Relaxed structures: AgSbS2

Films of AgSbS2 were cut with (001), (010) or (100) faces. Each has the bulk's composition, and bare surfaces. Indices refer to the conventional cell of the ordered crystal (P2/c). The in-plane lattice was held at the bulk's, and all atoms relaxed.

The (010) surface of AgSbS2 (P2/c), 11.4 Å film, relaxed in HSE06 (VASP):
32
Lattice="5.6421 -0.0391 0 -0.2941 10.991 0 0 0 21.797" pbc="T T F"
Sb 2.864 1.382 6.595
S 5.301 1.359 6.624
S 3.015 4.078 6.624
Sb 5.452 4.055 6.595
Ag 2.785 6.801 6.935
S -0.141 6.928 6.918
S 2.521 9.54 6.918
Ag 5.237 9.627 6.935
S 2.636 1.361 9.027
S 0.038 4.115 9.027
Sb -0.091 6.772 9.359
Sb 2.471 9.695 9.359
Ag 5.554 1.347 9.521
Ag 2.763 4.089 9.521
S 2.336 6.89 9.644
S 0.044 9.577 9.644
S 5.304 1.375 12.153
S 3.012 4.062 12.153
Ag 2.585 6.863 12.276
Ag -0.205 9.605 12.276
Sb 2.877 1.257 12.438
Sb 5.439 4.18 12.438
S 5.31 6.837 12.77
S 2.712 9.591 12.77
Ag 0.111 1.325 14.862
S 2.827 1.412 14.879
S 5.489 4.024 14.879
Ag 2.563 4.151 14.862
Sb -0.104 6.897 15.202
S 2.333 6.874 15.173
S 0.047 9.593 15.173
Sb 2.484 9.57 15.202

The (010) surface of AgSbS2 (P2/c), 11.4 Å film, relaxed in PBEsol (VASP):
32
Lattice="5.4081 -0.0003 0 -0.209 10.8297 0 0 0 21.797" pbc="T T F"
Sb 2.67 1.377 6.609
Sb -0.07 4.038 6.609
S 5.259 1.37 6.812
S 2.749 4.045 6.812
Ag 2.667 6.704 7.003
S -0.098 6.875 6.983
S 2.488 9.37 6.983
Ag 5.131 9.54 7.003
S 2.538 1.37 9.079
S 0.061 4.045 9.079
Ag 5.248 1.364 9.536
Ag 2.76 4.051 9.536
Sb -0.098 6.687 9.464
Sb 2.488 9.557 9.464
S 2.373 6.792 9.725
S 0.017 9.452 9.725
S 5.182 1.377 12.072
S 2.826 4.037 12.072
Sb 2.711 1.272 12.333
Sb 5.297 4.142 12.333
Ag 2.44 6.779 12.261
Ag -0.049 9.466 12.261
S 5.138 6.785 12.718
S 2.661 9.459 12.718
Ag 0.068 1.289 14.794
S 2.711 1.46 14.814
S 5.297 3.955 14.814
Ag 2.532 4.126 14.794
S 2.45 6.785 14.985
S -0.059 9.46 14.985
Sb 5.27 6.791 15.188
Sb 2.529 9.453 15.188

The (010) surface of AgSbS2 (P2/c), 11.4 Å film, relaxed in r2SCAN (VASP):
32
Lattice="5.6211 -0.0144 0 -0.2454 10.9178 0 0 0 21.797" pbc="T T F"
Sb 2.85 1.366 6.564
Sb 5.459 4.071 6.564
S 5.298 1.332 6.65
S 3.011 4.105 6.65
Ag 2.769 6.763 6.946
S -0.122 6.908 6.919
S 2.564 9.461 6.919
Ag 5.295 9.593 6.946
S 2.607 1.382 9.015
S 0.081 4.07 9.015
Sb -0.08 6.729 9.383
Sb 2.522 9.64 9.383
Ag 5.501 1.368 9.507
Ag 2.808 4.069 9.507
S 2.357 6.834 9.678
S 0.085 9.536 9.678
S 5.291 1.368 12.119
S 3.018 4.069 12.119
Ag 2.568 6.834 12.29
Ag -0.125 9.535 12.29
Sb 2.853 1.263 12.414
Sb 5.456 4.174 12.414
S 5.295 6.834 12.782
S 2.769 9.521 12.782
Ag 0.081 1.311 14.851
S 2.811 1.442 14.878
S 5.498 3.995 14.878
Ag 2.607 4.141 14.851
S 2.364 6.798 15.147
S 0.078 9.571 15.147
Sb -0.084 6.832 15.233
Sb 2.526 9.537 15.233

The (100) surface of AgSbS2 (P2/c), 9.8 Å film, relaxed in HSE06 (VASP):
32
Lattice="12.1882 0 0 0 5.7881 0 0 0 21.5217" pbc="T T F"
S 7.644 1.309 6.445
S 1.549 4.479 6.445
S 4.236 2.14 6.89
S 10.331 3.648 6.89
Ag 1.969 1.141 7.117
Ag 8.063 4.647 7.117
Sb 9.986 1.311 7.543
Sb 3.892 4.477 7.543
Sb 6.25 1.555 8.453
Sb 0.156 4.233 8.453
S 0.339 1.854 8.891
S 6.433 3.934 8.891
S 8.911 1.376 9.728
S 2.817 4.412 9.728
Ag 2.497 1.285 10.263
Ag 8.591 4.503 10.263
Ag 11.035 1.285 11.259
Ag 4.941 4.503 11.259
S 4.622 1.376 11.793
S 10.716 4.412 11.793
S 1.005 1.854 12.631
S 7.099 3.934 12.631
Sb 7.282 1.555 13.069
Sb 1.188 4.233 13.069
Sb 3.547 1.311 13.978
Sb 9.641 4.477 13.978
Ag 11.564 1.141 14.405
Ag 5.47 4.647 14.405
S 9.296 2.14 14.632
S 3.202 3.648 14.632
S 5.889 1.309 15.076
S 11.983 4.479 15.076

The (100) surface of AgSbS2 (P2/c), 9.8 Å film, relaxed in PBEsol (VASP):
32
Lattice="12.0128 0 0 0 5.6801 0 0 0 21.5217" pbc="T T F"
S 7.419 1.215 6.57
S 1.413 4.465 6.57
S 4.07 2.071 6.983
S 10.076 3.609 6.983
Ag 1.879 1.136 7.39
Ag 7.885 4.544 7.39
Sb 9.804 1.247 7.651
Sb 3.797 4.433 7.651
Sb 6.056 1.421 8.613
Sb 0.049 4.259 8.613
S 0.202 1.836 9.044
S 6.208 3.844 9.044
S 8.688 1.334 9.87
S 2.682 4.346 9.87
Ag 2.477 1.282 10.239
Ag 8.483 4.398 10.239
Ag 10.861 1.282 11.283
Ag 4.854 4.398 11.283
S 4.65 1.334 11.652
S 10.656 4.346 11.652
S 1.123 1.836 12.478
S 7.129 3.844 12.478
Sb 7.282 1.421 12.909
Sb 1.276 4.259 12.909
Sb 3.534 1.247 13.871
Sb 9.54 4.433 13.871
Ag 11.459 1.136 14.131
Ag 5.452 4.544 14.131
S 9.268 2.071 14.539
S 3.262 3.609 14.539
S 5.919 1.215 14.951
S 11.925 4.465 14.951

The (100) surface of AgSbS2 (P2/c), 9.8 Å film, relaxed in r2SCAN (VASP):
32
Lattice="12.156 0 0 0 5.808 0 0 0 21.5217" pbc="T T F"
S 7.565 1.273 6.489
S 1.487 4.535 6.489
S 4.169 2.141 6.907
S 10.247 3.667 6.907
Ag 1.955 1.142 7.282
Ag 8.033 4.666 7.282
Sb 9.938 1.312 7.563
Sb 3.86 4.496 7.563
Sb 6.179 1.534 8.51
Sb 0.101 4.274 8.51
S 0.271 1.878 8.962
S 6.349 3.93 8.962
S 8.854 1.374 9.774
S 2.776 4.434 9.774
Ag 2.51 1.304 10.236
Ag 8.588 4.504 10.236
Ag 10.987 1.304 11.286
Ag 4.909 4.504 11.286
S 4.642 1.374 11.748
S 10.72 4.434 11.748
S 1.069 1.878 12.56
S 7.147 3.93 12.56
Sb 7.318 1.534 13.011
Sb 1.24 4.274 13.011
Sb 3.558 1.312 13.959
Sb 9.636 4.496 13.959
Ag 11.542 1.142 14.239
Ag 5.464 4.666 14.239
S 9.328 2.141 14.615
S 3.25 3.667 14.615
S 5.932 1.273 15.033
S 12.01 4.535 15.033
